Relaxed structures: SnSe2

In SnSe2, one Sn atom in 9 was replaced by P, Sc or Zr. All runs used one cell of 27 atoms, in which the atoms and the lattice relaxed.

P substituting for Sn in SnSe2 (P-3m1), 1 in 9, spin-polarized, relaxed in r2SCAN+D3(BJ) (our DFT code):
{"group": "R-3m", "cell": {"a": 11.365, "c": 18.668}, "sites": [["P", "3a", 0, 0, 0], ["Se", "18h", 0.1043, 0.2085, 0.9176], ["Se", "18h", 0.1104, 0.5552, 0.9149], ["Se", "18h", 0.111, 0.222, 0.5824], ["Sn", "6c", 0, 0, 0.3322], ["Sn", "18f", 0, 0.3309, 0]]}

P substituting for Sn in SnSe2 (P-3m1), 1 in 9, spin-polarized, relaxed in rVV10 (our DFT code):
{"group": "R-3m", "cell": {"a": 11.674, "c": 18.221}, "sites": [["P", "3a", 0, 0, 0], ["Se", "18h", 0.1044, 0.2087, 0.9131], ["Se", "18h", 0.1101, 0.555, 0.9107], ["Se", "18h", 0.1108, 0.2217, 0.5783], ["Sn", "6c", 0, 0, 0.3317], ["Sn", "18f", 0, 0.3306, 0]]}

P substituting for Sn in SnSe2 (P-3m1), 1 in 9, spin-polarized, relaxed in r2SCAN+D3(BJ)-ATM (our DFT code):
{"group": "R-3m", "cell": {"a": 11.374, "c": 18.817}, "sites": [["P", "3a", 0, 0, 0], ["Se", "18h", 0.1042, 0.2085, 0.9183], ["Se", "18h", 0.1103, 0.5551, 0.9155], ["Se", "18h", 0.1109, 0.2218, 0.5831], ["Sn", "6c", 0, 0, 0.332], ["Sn", "18f", 0, 0.3309, 0]]}

Sc substituting for Sn in SnSe2 (P-3m1), 1 in 9, relaxed in r2SCAN+D3(BJ) (our DFT code):
{"group": "R-3m", "cell": {"a": 11.538, "c": 18.067}, "sites": [["Sc", "3a", 0, 0, 0], ["Se", "18h", 0.11, 0.555, 0.9136], ["Se", "18h", 0.1103, 0.5551, 0.5809], ["Se", "18h", 0.1107, 0.2214, 0.5805], ["Sn", "6c", 0, 0, 0.3319], ["Sn", "18f", 0, 0.3315, 0]]}

Sc substituting for Sn in SnSe2 (P-3m1), 1 in 9, relaxed in rVV10 (our DFT code):
{"group": "R-3m", "cell": {"a": 11.851, "c": 17.709}, "sites": [["Sc", "3a", 0, 0, 0], ["Se", "18h", 0.1098, 0.5549, 0.9093], ["Se", "18h", 0.1099, 0.2197, 0.9109], ["Se", "18h", 0.1107, 0.2213, 0.5767], ["Sn", "6c", 0, 0, 0.3312], ["Sn", "18f", 0, 0.3307, 0]]}

Sc substituting for Sn in SnSe2 (P-3m1), 1 in 9, relaxed in r2SCAN+D3(BJ)-ATM (our DFT code):
{"group": "R-3m", "cell": {"a": 11.55, "c": 18.171}, "sites": [["Sc", "3a", 0, 0, 0], ["Se", "18h", 0.11, 0.555, 0.9141], ["Se", "18h", 0.1102, 0.5551, 0.5814], ["Se", "18h", 0.1107, 0.2214, 0.581], ["Sn", "6c", 0, 0, 0.332], ["Sn", "18f", 0, 0.3315, 0]]}

Zr substituting for Sn in SnSe2 (P-3m1), 1 in 9, relaxed in r2SCAN+D3(BJ) (our DFT code):
{"group": "R-3m", "cell": {"a": 11.471, "c": 18.775}, "sites": [["Se", "18h", 0.1097, 0.5549, 0.9157], ["Se", "18h", 0.111, 0.222, 0.9156], ["Se", "18h", 0.111, 0.2221, 0.5836], ["Sn", "6c", 0, 0, 0.3312], ["Sn", "18f", 0, 0.3325, 0], ["Zr", "3a", 0, 0, 0]]}

Zr substituting for Sn in SnSe2 (P-3m1), 1 in 9, relaxed in rVV10 (our DFT code):
{"group": "R-3m", "cell": {"a": 11.784, "c": 18.202}, "sites": [["Se", "18h", 0.1094, 0.2187, 0.9116], ["Se", "18h", 0.1099, 0.555, 0.9109], ["Se", "18h", 0.1111, 0.2221, 0.5786], ["Sn", "6c", 0, 0, 0.331], ["Sn", "18f", 0, 0.3321, 0], ["Zr", "3a", 0, 0, 0]]}

Zr substituting for Sn in SnSe2 (P-3m1), 1 in 9, relaxed in LDA (VASP):
{"group": "R-3m", "cell": {"a": 11.409, "c": 17.732}, "sites": [["Se", "18h", 0.1097, 0.5548, 0.9102], ["Se", "18h", 0.1098, 0.2195, 0.9105], ["Se", "18h", 0.111, 0.222, 0.578], ["Sn", "6c", 0, 0, 0.331], ["Sn", "18f", 0, 0.332, 0], ["Zr", "3a", 0, 0, 0]]}

Zr substituting for Sn in SnSe2 (P-3m1), 1 in 9, relaxed in r2SCAN+D3(BJ)-ATM (our DFT code):
{"group": "R-3m", "cell": {"a": 11.48, "c": 18.9}, "sites": [["Se", "18h", 0.1098, 0.5549, 0.9163], ["Se", "18h", 0.111, 0.2221, 0.9161], ["Se", "18h", 0.1111, 0.2221, 0.5841], ["Sn", "6c", 0, 0, 0.3313], ["Sn", "18f", 0, 0.3325, 0], ["Zr", "3a", 0, 0, 0]]}
